Relaxed structures: La6IrCoPt2

One point defect at a time was put into La6IrCoPt2: La-on-Pt antisite (next to 1 Ir and 6 La); Pt interstitial. The perfect cell has 30 atoms. Its lattice was held, and the atoms relaxed.

La6IrCoPt2 (R3), relaxed in PBEsol:
{"group": "R3", "cell": {"a": 7.117, "c": 19.53}, "sites": [["Co", "3a", 0, 0, 0.2423], ["Ir", "3a", 0, 0, 0.7451], ["La", "9b", 0.0002, 0.6766, 0.8346], ["La", "9b", 0.0213, 0.3497, 0.9999], ["Pt", "3a", 0, 0, 0.0863], ["Pt", "3a", 0, 0, 0.5885]]}

La6IrCoPt2 (R3), relaxed in r2SCAN+rVV10:
{"group": "R3", "cell": {"a": 7.237, "c": 19.848}, "sites": [["Co", "3a", 0, 0, 0.2562], ["Ir", "3a", 0, 0, 0.7547], ["La", "9b", 0.0028, 0.356, 0], ["La", "9b", 0.0247, 0.6829, 0.8348], ["Pt", "3a", 0, 0, 0.0742], ["Pt", "3a", 0, 0, 0.5761]]}

A neutral La-on-Pt antisite (next to 1 Ir and 6 La) in La6IrCoPt2 (R3), 30-atom cell, relaxed in r2SCAN:
30
Lattice="-3.6386 6.3023 0 3.6386 6.3023 0 0 0 -19.952" pbc="T T T"
La -1.152 6.415 -19.907
La 2.298 8.399 -19.907
La -1.146 10.395 -19.907
Pt 0 4.202 -18.351
Co 0 8.403 -18.2
La 1.029 1.964 -16.694
La -2.452 4.429 -16.694
La 1.423 6.211 -16.694
Pt 0 8.403 -15.468
Ir 0 0 -14.628
La -1.462 2.632 -13.504
La 2.09 3.721 -13.504
La -0.629 6.252 -13.504
La 0 0 -11.982
Co 0 4.202 -11.803
La 1.408 2.447 -9.903
La -2.224 3.859 -9.903
La 0.815 6.298 -9.903
Ir 0 8.403 -8.173
Pt 0 4.202 -8.019
La -1.379 6.388 -6.557
La 2.434 8.216 -6.557
La -1.055 10.605 -6.557
Co 0 0 -4.872
Pt 0 8.403 -4.893
La 1.122 2.136 -3.282
La -2.349 4.263 -3.282
La 1.228 6.206 -3.282
Pt 0 0 -1.634
Ir 0 4.202 -1.573

A neutral La-on-Pt antisite (next to 1 Ir and 6 La) in La6IrCoPt2 (R3), 30-atom cell, relaxed in PBEsol:
30
Lattice="-3.5584 6.1634 0 3.5584 6.1634 0 0 0 -19.5296" pbc="T T T"
La -1.171 6.335 -19.49
La 2.216 8.145 -19.49
La -1.045 10.173 -19.49
Pt 0 4.109 -18.036
Co 0 8.218 -17.778
La 0.968 1.945 -16.322
La -2.358 4.352 -16.322
La 1.39 6.03 -16.322
Pt 0 8.218 -15.102
Ir 0 0 -14.296
La -1.402 2.526 -13.179
La 2.072 3.686 -13.179
La -0.67 6.115 -13.179
La 0 0 -11.573
Co 0 4.109 -11.447
La 0.932 6.223 -9.731
La -2.194 8.408 -9.731
La 1.262 10.023 -9.731
Pt 0 4.109 -8.03
Ir 0 8.218 -7.937
La -1.08 1.912 -6.445
La 2.443 4.272 -6.445
La -1.362 6.143 -6.445
Pt 0 8.218 -4.936
Co 0 0 -4.678
La 1.159 2.138 -3.23
La -2.286 4.091 -3.23
La 1.128 6.098 -3.23
Pt 0 0 -1.691
Ir 0 4.109 -1.475

A neutral La-on-Pt antisite (next to 1 Ir and 6 La) in La6IrCoPt2 (R3), 30-atom cell, relaxed in r2SCAN+rVV10:
30
Lattice="-3.6184 6.2672 0 3.6184 6.2672 0 0 0 -19.8484" pbc="T T T"
La -1.171 6.409 -19.802
La 2.271 8.316 -19.802
La -1.101 10.344 -19.802
Pt 0 4.178 -18.296
Co 0 8.356 -18.094
La 0.989 1.963 -16.6
La -2.412 4.429 -16.6
La 1.424 6.142 -16.6
Pt 0 8.356 -15.409
Ir 0 0 -14.529
La -1.458 2.612 -13.43
La 2.085 3.699 -13.43
La -0.627 6.224 -13.43
La 0 0 -11.874
Co 0 4.178 -11.724
La 0.845 6.282 -9.861
La -2.218 8.662 -9.861
La 1.374 10.125 -9.861
Ir 0 8.356 -8.099
Pt 0 4.178 -8.021
La -1.382 6.318 -6.528
La 2.456 8.179 -6.528
La -1.074 10.572 -6.528
Pt 0 8.356 -4.92
Co 0 0 -4.804
La 1.144 2.152 -3.264
La -2.327 4.201 -3.264
La 1.183 6.182 -3.264
Pt 0 0 -1.676
Ir 0 4.178 -1.53

A neutral Pt interstitial in La6IrCoPt2 (R3), 30-atom cell, relaxed in r2SCAN:
31
Lattice="-3.6386 6.3023 0 3.6386 6.3023 0 0 0 -19.952" pbc="T T T"
La -0.968 6.423 -19.934
La 2.308 8.489 -19.934
La -1.119 10.293 -19.934
Pt 0.074 4.2 -18.275
Co 0.074 8.402 -17.764
La -2.405 4.205 -16.588
La 1.318 6.345 -16.588
La -2.33 8.353 -16.588
Ir -3.565 6.301 -14.959
Pt 0.074 8.402 -14.86
La -1.03 2.115 -13.258
La 2.432 4.287 -13.258
La -1.18 6.199 -13.258
Co 0.074 4.2 -11.687
Pt -3.565 6.301 -11.489
La 1.295 2.252 -9.958
La -2.224 4.116 -9.958
La 1.15 6.232 -9.958
Ir 0.074 8.402 -8.394
Pt 0.074 4.2 -8.077
La -1.223 6.452 -6.604
La 2.411 8.254 -6.604
La -0.967 10.5 -6.604
Co -3.565 6.301 -5.122
Pt 0.074 8.402 -4.783
La 1.063 2.065 -3.265
La -2.269 4.411 -3.265
La 1.428 6.124 -3.265
Pt 0.074 8.402 -1.938
Ir 0.074 4.2 -1.591
Pt -3.565 6.301 -1.376

A neutral Pt interstitial in La6IrCoPt2 (R3), 30-atom cell, relaxed in PBEsol:
31
Lattice="-3.5584 6.1634 0 3.5584 6.1634 0 0 0 -19.5296" pbc="T T T"
La -1.014 6.34 -19.487
La 2.24 8.214 -19.487
La -1.009 10.095 -19.487
Pt 0.072 4.108 -17.949
Co 0.072 8.216 -17.417
La -2.308 4.17 -16.218
La 1.316 6.138 -16.218
La -2.35 8.178 -16.218
Pt 0.072 8.216 -14.614
Ir -3.486 6.162 -14.498
La -1.064 2.179 -12.96
La 2.311 4.088 -12.96
La -1.03 6.056 -12.96
Pt -3.486 6.162 -11.429
Co 0.072 4.108 -11.202
La -2.308 4.054 -9.744
La 1.216 6.196 -9.744
La -2.25 8.236 -9.744
Pt 0.072 4.108 -8.107
Ir 0.072 8.216 -8.045
La -1.087 1.952 -6.465
La -1.215 6.189 -6.465
La -1.04 10.345 -6.465
Co -3.486 6.162 -4.921
Pt 0.072 8.216 -4.815
La 1.052 2.08 -3.232
La -2.173 4.273 -3.232
La 1.338 5.969 -3.232
Pt 0.072 8.216 -1.94
Pt -3.486 6.162 -1.473
Ir 0.072 4.108 -1.443

A neutral Pt interstitial in La6IrCoPt2 (R3), 30-atom cell, relaxed in r2SCAN+rVV10:
31
Lattice="-3.6184 6.2672 0 3.6184 6.2672 0 0 0 -19.8484" pbc="T T T"
La -0.988 6.413 -19.82
La 2.286 8.407 -19.82
La -1.078 10.245 -19.82
Pt 0.073 4.177 -18.215
Co 0.073 8.355 -17.671
La -2.372 4.208 -16.498
La 1.323 6.279 -16.498
La -2.349 8.311 -16.498
Ir -3.545 6.266 -14.827
Pt 0.073 8.355 -14.819
La -1.047 2.146 -13.19
La 2.392 4.222 -13.19
La -1.126 6.162 -13.19
Co 0.073 4.177 -11.538
Pt -3.545 6.266 -11.51
La -2.261 4.108 -9.905
La 1.181 6.233 -9.905
La -2.318 8.457 -9.905
Ir 0.073 8.355 -8.293
Pt 0.073 4.177 -8.107
La -1.22 6.374 -6.566
La 2.435 8.225 -6.566
La -0.996 10.465 -6.566
Co -3.545 6.266 -5.057
Pt 0.073 8.355 -4.797
La 1.058 2.077 -3.255
La -2.238 4.373 -3.255
La 1.399 6.08 -3.255
Pt 0.073 8.355 -1.946
Ir 0.073 4.177 -1.531
Pt -3.545 6.266 -1.412
